Relaxed structures: GaBAs2

Films of GaBAs2 with (11-20) faces were cut to different thicknesses. Each has the bulk's composition, and bare surfaces. Indices refer to the conventional cell of the ordered crystal (P3m1). The in-plane lattice was held at the bulk's, and all atoms relaxed.

GaBAs2 (P3m1), relaxed in PBE (GPAW):
{"group": "P3m1", "cell": {"a": 3.718, "c": 12.52}, "sites": [["As", "1b", "1/3", "2/3", 0.0017], ["As", "1b", "1/3", "2/3", 0.5035], ["As", "1c", "2/3", "1/3", 0.2228], ["As", "1c", "2/3", "1/3", 0.7815], ["B", "1b", "1/3", "2/3", 0.1707], ["B", "1c", "2/3", "1/3", 0.9489], ["Ga", "1b", "1/3", "2/3", 0.6994], ["Ga", "1c", "2/3", "1/3", 0.4215]]}

The (11-20) surface of GaBAs2 (P3m1), 3.7 Å film, relaxed in PBE (GPAW):
16
Lattice="12.5203 0 0 0 6.439 0 0 0 14.8587" pbc="T T F"
As 6.071 1.042 6.002
As 2.673 5.375 6.129
As 9.573 5.562 6.724
As 12.458 0.845 6.841
Ga 3.847 0.857 7.035
B 0.891 5.524 7.074
B 10.504 0.813 7.263
Ga 7.193 5.739 7.299
Ga 7.193 2.52 7.56
B 10.504 4.033 7.596
B 0.891 2.304 7.785
Ga 3.847 4.077 7.824
As 12.458 4.064 8.018
As 9.573 2.342 8.135
As 2.673 2.155 8.729
As 6.071 4.261 8.857

The (11-20) surface of GaBAs2 (P3m1), 5.6 Å film, relaxed in PBE (GPAW):
24
Lattice="12.5203 0 0 0 6.439 0 0 0 16.7174" pbc="T T F"
As 6.209 1.298 6.019
As 2.558 5.198 6.206
As 9.792 5.339 6.528
Ga 3.898 0.726 6.646
Ga 7.363 5.707 6.705
As 12.402 0.941 7.064
B 10.382 0.697 7.36
B 1.011 5.678 7.469
Ga 6.902 1.954 8.359
As 2.834 2.229 8.359
As 9.426 2.238 8.359
B 0.749 2.357 8.359
As 12.362 4.185 8.359
As 6.176 4.314 8.359
B 10.237 4.275 8.359
Ga 3.713 4.549 8.359
B 1.011 5.678 9.249
B 10.382 0.697 9.358
As 12.402 0.941 9.654
Ga 7.363 5.707 10.012
Ga 3.898 0.726 10.071
As 9.792 5.339 10.189
As 2.558 5.198 10.512
As 6.209 1.298 10.699

The (11-20) surface of GaBAs2 (P3m1), 7.4 Å film, relaxed in PBE (GPAW):
32
Lattice="12.5203 0 0 0 6.439 0 0 0 18.5761" pbc="T T F"
As 6.209 1.237 5.862
As 2.553 5.228 6.076
Ga 3.879 0.768 6.592
As 9.772 5.389 6.678
As 12.458 1.001 6.818
Ga 7.353 5.769 6.823
B 0.821 5.591 7.062
B 10.529 0.76 7.261
Ga 7.063 2.059 8.1
Ga 3.678 4.38 8.134
As 2.792 2.126 8.347
B 0.698 2.162 8.432
As 9.621 2.186 8.4
As 6.152 4.315 8.352
B 10.347 4.285 8.435
As 12.498 4.254 8.41
B 10.347 1.066 10.141
B 0.698 5.382 10.145
As 12.498 1.034 10.166
As 6.152 1.095 10.224
As 2.792 5.346 10.229
As 9.621 5.405 10.176
Ga 3.678 1.16 10.443
Ga 7.063 5.279 10.476
B 10.529 3.98 11.315
B 0.821 2.371 11.514
Ga 7.353 2.549 11.753
As 12.458 4.221 11.758
As 9.772 2.17 11.898
Ga 3.879 3.988 11.985
As 2.553 2.009 12.5
As 6.209 4.457 12.714

The (11-20) surface of GaBAs2 (P3m1), 9.3 Å film, relaxed in PBE (GPAW):
40
Lattice="12.5203 0 0 0 6.439 0 0 0 20.4348" pbc="T T F"
As 6.222 1.26 5.854
As 2.522 5.213 6.08
Ga 3.865 0.765 6.512
As 9.806 5.384 6.7
Ga 7.381 5.767 6.725
As 12.445 1.014 6.84
B 0.821 5.608 7.098
B 10.537 0.753 7.32
Ga 7.1 2.059 8.106
Ga 3.656 4.374 8.132
As 2.773 2.127 8.247
As 6.14 4.298 8.182
B 0.679 2.143 8.473
As 9.634 2.197 8.466
B 10.364 4.308 8.482
As 12.504 4.261 8.48
Ga 3.788 1.106 10.217
As 6.245 1.098 10.217
B 10.337 1.064 10.217
As 12.515 1.098 10.217
As 2.775 5.34 10.217
Ga 7.137 5.277 10.217
As 9.687 5.34 10.217
B 0.675 5.395 10.217
B 0.679 2.143 11.961
As 9.634 2.197 11.969
B 10.364 4.308 11.953
As 12.504 4.261 11.955
As 2.773 2.127 12.188
Ga 7.1 2.059 12.329
As 6.14 4.298 12.252
Ga 3.656 4.374 12.303
B 10.537 0.753 13.114
B 0.821 5.608 13.337
As 12.445 1.014 13.595
As 9.806 5.384 13.735
Ga 7.381 5.767 13.71
Ga 3.865 0.765 13.922
As 2.522 5.213 14.355
As 6.222 1.26 14.581
